Relaxed structures: TiCrO4

Shear strain was applied to TiCrO4 between [010] and [001]. The strain is the decrease of the right angle between them, in hundredths of a radian. Indices refer to the conventional cell of the ordered crystal (Pmn21). Only the atoms relaxed in the strained cells.

TiCrO4 (Pmn21), +0.75% shear strain between [010] and [001], spin-polarized, relaxed in PBEsol:
{"group": "Pm", "cell": {"a": 4.777, "b": 2.91, "c": 9.23, "beta": 90.43}, "sites": [["Cr", "1a", 0.0561, 0, 0.6067], ["Cr", "1b", 0.5534, 0.5, 0.3938], ["O", "1a", 0.1499, 0, 0.9788], ["O", "1a", 0.3522, 0, 0.4817], ["O", "1a", 0.7044, 0, 0.2895], ["O", "1a", 0.793, 0, 0.7705], ["O", "1b", 0.2054, 0.5, 0.7121], ["O", "1b", 0.2938, 0.5, 0.2277], ["O", "1b", 0.6508, 0.5, 0.0209], ["O", "1b", 0.8527, 0.5, 0.5187], ["Ti", "1a", 0.4457, 0, 0.1182], ["Ti", "1b", 0.9426, 0.5, 0.8815]]}

TiCrO4 (Pmn21), +1.5% shear strain between [010] and [001], spin-polarized, relaxed in PBEsol:
{"group": "Pm", "cell": {"a": 4.778, "b": 2.91, "c": 9.23, "beta": 90.86}, "sites": [["Cr", "1a", 0.057, 0, 0.607], ["Cr", "1b", 0.5517, 0.5, 0.3941], ["O", "1a", 0.1498, 0, 0.9785], ["O", "1a", 0.3515, 0, 0.4817], ["O", "1a", 0.7038, 0, 0.2904], ["O", "1a", 0.7927, 0, 0.7696], ["O", "1b", 0.2058, 0.5, 0.7128], ["O", "1b", 0.2943, 0.5, 0.2266], ["O", "1b", 0.6516, 0.5, 0.0207], ["O", "1b", 0.8526, 0.5, 0.519], ["Ti", "1a", 0.4476, 0, 0.1181], ["Ti", "1b", 0.9415, 0.5, 0.8814]]}

TiCrO4 (Pmn21), +2.25% shear strain between [010] and [001], spin-polarized, relaxed in PBEsol:
{"group": "Pm", "cell": {"a": 4.778, "b": 2.91, "c": 9.231, "beta": 91.29}, "sites": [["Cr", "1a", 0.0585, 0, 0.6073], ["Cr", "1b", 0.5505, 0.5, 0.3944], ["O", "1a", 0.1491, 0, 0.9784], ["O", "1a", 0.3515, 0, 0.482], ["O", "1a", 0.7034, 0, 0.2911], ["O", "1a", 0.7923, 0, 0.7686], ["O", "1b", 0.2065, 0.5, 0.7136], ["O", "1b", 0.2946, 0.5, 0.2258], ["O", "1b", 0.6518, 0.5, 0.0205], ["O", "1b", 0.8531, 0.5, 0.5191], ["Ti", "1a", 0.449, 0, 0.118], ["Ti", "1b", 0.9397, 0.5, 0.8813]]}
